Zr3GeO8 (Amm2)

This crystal was derived from Zr3TiO8 (Amm2; itself made from ZrO2 by substitution) by replacing Ti by Ge.

Structure relaxed by PBE in the program Quantum ESPRESSO. Also run on that structure: the hybrid HSE06 (VASP) and r2SCAN (VASP). Relaxed separately: the machine-learned potential MACE-MPA-0+D3(BJ).

Computing times, on virtual CPUs of a shared server
Method | k-points | One run
PBE (Quantum ESPRESSO) | 8×5×5 | 2.2 min on 4 CPUs
r2SCAN (VASP) | 8×5×5 | not given
HSE06 (VASP) | 4×3×3 | not given
MACE-MPA-0+D3(BJ) | n/a | under 1 s on 1 CPU
One run is the wall time to compute the 12-atom cell from scratch, at fixed geometry with those k-points, plus any analysis of its bands, orbitals and charges, which differs between methods.

A machine-learned potential finds that this structure, once disturbed, distorts and gains at least 21 meV per atom.

Property | Method and value
Band gap (eV) | PBE gives 2.57, HSE06 gives 4.08, r2SCAN gives 3.05
Formation energy (eV/atom) | PBE gives −2.844, MACE-MPA-0+D3(BJ) gives −3.038
Volume per atom (Å³) | PBE gives 11.39, MACE-MPA-0+D3(BJ) gives 11.24
Harmonic-mean electron mass (m_e) | PBE gives 0.764, r2SCAN gives 0.763

In PBE the gap is nearly direct; the valence edge is mainly O p; the conduction edge is mainly Ge s and O p.

At 0 K, MACE-MPA-0+D3(BJ) finds it unstable, with imaginary vibration at the zone centre (down to 37i cm⁻¹).

The crystal is orthorhombic (Amm2). Its primitive cell in POSCAR format:
Zr3GeO8
1.0
3.6324 0 0
0 3.465 5.4285
0 -3.465 5.4285
O Ge Zr
8 1 3
Direct
0 0.0898 0.0898
0 0.8472 0.8472
0.5 0.1917 0.6446
0.5 0.4217 0.8946
0 0.5791 0.5791
0 0.328 0.328
0.5 0.6446 0.1917
0.5 0.8946 0.4217
0.5 0.5108 0.5108
0 0.4936 0.9984
0.5 0.0006 0.0006
0 0.9984 0.4936

Ge has 6 O at 1.86 to 2.29 Å.